Relaxed structures: In3PSb2

Films of In3PSb2 with (010) faces were cut to different thicknesses. Each has the bulk's composition, and bare surfaces. Indices refer to the conventional cell of the ordered crystal (Imm2). On the cubic axes of the simpler crystal in which P and Sb aren't told apart, (010) is of the type {110}. The in-plane lattice was held at the bulk's, and all atoms relaxed.

The (010) surface of In3PSb2 (Imm2), 6.7 Å film, relaxed in PBEsol (GPAW):
6
Lattice="6.2728 0 0 0 4.4425 0 0 0 17.4327" pbc="T T F"
Sb 1.602 2.221 6.202
In 0.143 0 7.027
P 4.483 0 8.716
In 3.004 2.221 8.716
In 0.143 0 10.406
Sb 1.602 2.221 11.231

The (010) surface of In3PSb2 (Imm2), 13.4 Å film, relaxed in PBEsol (GPAW):
12
Lattice="6.2728 0 0 0 4.4425 0 0 0 24.1237" pbc="T T F"
Sb 1.642 2.221 6.222
In 0.294 0 7.204
In 3.195 2.221 8.59
P 4.574 0 8.752
In 6.053 0 10.856
Sb 1.491 2.221 10.858
Sb 4.627 0 13.266
In 2.917 2.221 13.268
P 1.438 2.221 15.371
In 0.059 0 15.534
In 3.431 2.221 16.92
Sb 4.779 0 17.902

The (010) surface of In3PSb2 (Imm2), 20.1 Å film, relaxed in PBEsol (GPAW):
18
Lattice="6.2728 0 0 0 4.4425 0 0 0 30.8147" pbc="T T F"
Sb 1.681 2.221 6.233
In 0.324 0 7.198
In 3.219 2.221 8.613
P 4.603 0 8.745
In 6.101 0 10.828
Sb 1.533 2.221 10.896
Sb 4.645 0 13.22
In 2.961 2.221 13.322
In 0.128 0 15.407
P 1.489 2.221 15.407
In 2.961 2.221 17.493
Sb 4.645 0 17.595
Sb 1.533 2.221 19.918
In 6.101 0 19.987
P 4.603 0 22.07
In 3.219 2.221 22.202
In 0.324 0 23.616
Sb 1.681 2.221 24.582
